Relaxed structures: Li4Ca3Si2N6

One point defect at a time was put into Li4Ca3Si2N6: N vacancy (4-fold site); Ca vacancy (12-fold site); Li-on-Ca antisite (8-fold site). The perfect cell has 30 atoms. Its lattice was held, and the atoms relaxed.

Li4Ca3Si2N6 (C2/m), relaxed in r2SCAN:
{"group": "C2/m", "cell": {"a": 5.775, "b": 9.679, "c": 5.958, "beta": 90.56}, "sites": [["Ca", "2a", 0, 0, 0], ["Ca", "4h", 0, 0.1856, 0.5], ["Li", "8j", 0.1394, 0.3244, 0.8743], ["N", "4i", 0.1929, 0.5, 0.6324], ["N", "8j", 0.2146, 0.3506, 0.2093], ["Si", "4i", 0.1182, 0.5, 0.3307]]}

Li4Ca3Si2N6 (C2/m), relaxed in PBEsol:
{"group": "C2/m", "cell": {"a": 5.751, "b": 9.67, "c": 5.94, "beta": 90.61}, "sites": [["Ca", "2a", 0, 0, 0], ["Ca", "4h", 0, 0.1848, 0.5], ["Li", "8j", 0.1397, 0.3248, 0.8739], ["N", "4i", 0.1948, 0.5, 0.6338], ["N", "8j", 0.2162, 0.35, 0.209], ["Si", "4i", 0.119, 0.5, 0.3305]]}

A neutral N vacancy (4-fold site) in Li4Ca3Si2N6 (C2/m), 30-atom cell, spin-polarized, relaxed in r2SCAN:
29
Lattice="-5.7754 0 0.0035 2.8332 -4.8396 5.9563 2.8332 4.8396 5.9563" pbc="T T T"
Si -2.188 0 2.097
Ca -0.04 -1.782 2.987
Ca -0.04 1.782 2.987
N -1.594 0 3.925
Si -3.437 0 4.03
N -1.282 -3.391 4.687
N 1.679 -1.45 4.673
N 1.679 1.45 4.673
N -1.282 3.391 4.687
Li 0.705 -3.088 5.213
Li -2.087 -1.725 5.223
Li -2.087 1.725 5.223
Li 0.705 3.088 5.213
Ca -0.037 0 5.924
Li -0.931 -3.172 6.674
Li 2.031 -1.703 6.714
Li 2.031 1.703 6.714
Li -0.931 3.172 6.674
N 1.066 -3.376 7.248
N -1.723 -1.453 7.205
N -1.723 1.453 7.205
N 1.066 3.376 7.248
Si 3.493 0 7.917
N 1.699 0 8.132
Ca -0.078 -1.788 8.906
Ca -0.078 1.788 8.906
N 3.909 0 9.719
Si 2.112 0 9.935
Ca 5.481 0 11.772

A neutral N vacancy (4-fold site) in Li4Ca3Si2N6 (C2/m), 30-atom cell, spin-polarized, relaxed in PBEsol:
29
Lattice="-5.7508 0 0.0059 2.8187 -4.8352 5.9368 2.8187 4.8352 5.9368" pbc="T T T"
Si -2.158 0 2.085
Ca -0.05 -1.789 2.984
Ca -0.05 1.789 2.984
N -1.597 0 3.915
Si -3.446 0 4.006
N -1.29 -3.384 4.683
N 1.655 -1.456 4.65
N 1.655 1.456 4.65
N -1.29 3.384 4.683
Li 0.706 -3.09 5.194
Li -2.085 -1.716 5.204
Li -2.085 1.716 5.204
Li 0.706 3.09 5.194
Ca -0.041 0 5.902
Li -0.92 -3.162 6.659
Li 2.016 -1.699 6.691
Li 2.016 1.699 6.691
Li -0.92 3.162 6.659
N 1.079 -3.365 7.218
N -1.71 -1.457 7.184
N -1.71 1.457 7.184
N 1.079 3.365 7.218
Si 3.48 0 7.892
N 1.679 0 8.104
Ca -0.084 -1.78 8.882
Ca -0.084 1.78 8.882
N 3.899 0 9.7
Si 2.094 0 9.909
Ca 5.463 0 11.736

A neutral Ca vacancy (12-fold site) in Li4Ca3Si2N6 (C2/m), 30-atom cell, spin-polarized, relaxed in r2SCAN:
{"group": "C2/m", "cell": {"a": 13.192, "b": 9.679, "c": 5.775, "beta": 115.4}, "sites": [["Ca", "2d", 0, 0.5, 0.5], ["Ca", "8j", 0.2493, 0.3195, 0.7527], ["Li", "8j", 0.0559, 0.1581, 0.7284], ["Li", "8j", 0.0638, 0.3203, 0.2079], ["N", "4i", 0.1773, 0.5, 0.3823], ["N", "4i", 0.1951, 0, 0.8796], ["N", "8j", 0.1019, 0.3486, 0.8955], ["N", "8j", 0.1143, 0.1539, 0.4222], ["Si", "4i", 0.1577, 0.5, 0.0508], ["Si", "4i", 0.1713, 0, 0.5531]]}

A neutral Ca vacancy (12-fold site) in Li4Ca3Si2N6 (C2/m), 30-atom cell, spin-polarized, relaxed in PBEsol (doubtful):
{"group": "C2/m", "cell": {"a": 13.144, "b": 9.67, "c": 5.751, "beta": 115.34}, "sites": [["Ca", "2d", 0, 0.5, 0.5], ["Ca", "8j", 0.2488, 0.3196, 0.7517], ["Li", "8j", 0.0562, 0.1577, 0.7293], ["Li", "8j", 0.0643, 0.3198, 0.2085], ["N", "4i", 0.1764, 0.5, 0.3827], ["N", "4i", 0.195, 0, 0.883], ["N", "8j", 0.1013, 0.3483, 0.8935], ["N", "8j", 0.1154, 0.1558, 0.4223], ["Si", "4i", 0.1579, 0.5, 0.0497], ["Si", "4i", 0.1706, 0, 0.5516]]}

A neutral Li-on-Ca antisite (8-fold site) in Li4Ca3Si2N6 (C2/m), 30-atom cell, spin-polarized, relaxed in r2SCAN:
30
Lattice="-5.7754 0 0.0035 2.8332 -4.8396 5.9563 2.8332 4.8396 5.9563" pbc="T T T"
Si -2.207 0.035 1.98
N -4.007 0.068 2.188
Ca -0.027 -1.873 2.979
Ca -0.027 1.82 2.979
N -1.823 0.068 3.774
Si -3.623 0.035 3.982
N -1.296 -3.396 4.654
N 1.546 -1.366 4.735
N 1.594 1.48 4.72
N -1.295 3.402 4.733
Li -2.212 -1.752 5.04
Li 0.824 -3.142 5.166
Li 0.746 3.185 5.222
Li -2.154 1.744 5.266
Ca -0.107 0.009 5.949
Ca -2.89 -4.831 5.969
Li -0.843 -3.095 6.652
Li 2.033 -1.655 6.693
Li 1.955 1.698 6.749
Li -0.784 3.087 6.878
N 1.184 -3.36 7.194
N -1.702 -1.437 7.184
N 1.233 3.474 7.18
N -1.701 1.444 7.264
Si 3.518 -0.009 7.947
N 1.716 -0.058 8.14
Ca -0.082 -1.793 8.937
Li -0.082 1.446 8.937
N 3.896 -0.058 9.73
Si 2.094 -0.009 9.924

A neutral Li-on-Ca antisite (8-fold site) in Li4Ca3Si2N6 (C2/m), 30-atom cell, spin-polarized, relaxed in PBEsol:
30
Lattice="-5.7508 0 0.0059 2.8187 -4.8352 5.9368 2.8187 4.8352 5.9368" pbc="T T T"
Ca -5.693 0.006 0.023
Si -2.191 0.037 1.974
N -3.999 0.071 2.173
Ca -0.028 -1.871 2.97
Ca -0.028 1.817 2.97
N -1.808 0.071 3.772
Si -3.616 0.037 3.972
N -1.298 -3.387 4.641
N 1.523 -1.368 4.721
N 1.573 1.485 4.707
N -1.301 3.395 4.726
Li -2.208 -1.749 5.022
Li 0.827 -3.145 5.146
Li 0.744 3.186 5.204
Li -2.149 1.742 5.251
Ca -0.114 0.006 5.922
Li -0.84 -3.093 6.631
Li 2.018 -1.649 6.672
Li 1.935 1.69 6.73
Li -0.781 3.086 6.86
N 1.189 -3.35 7.169
N -1.688 -1.44 7.156
N -1.691 1.449 7.242
N 1.239 3.467 7.155
Si 3.504 -0.01 7.919
N 1.695 -0.063 8.108
Ca -0.085 -1.786 8.91
Li -0.085 1.442 8.91
N 3.886 -0.063 9.705
Si 2.077 -0.01 9.894
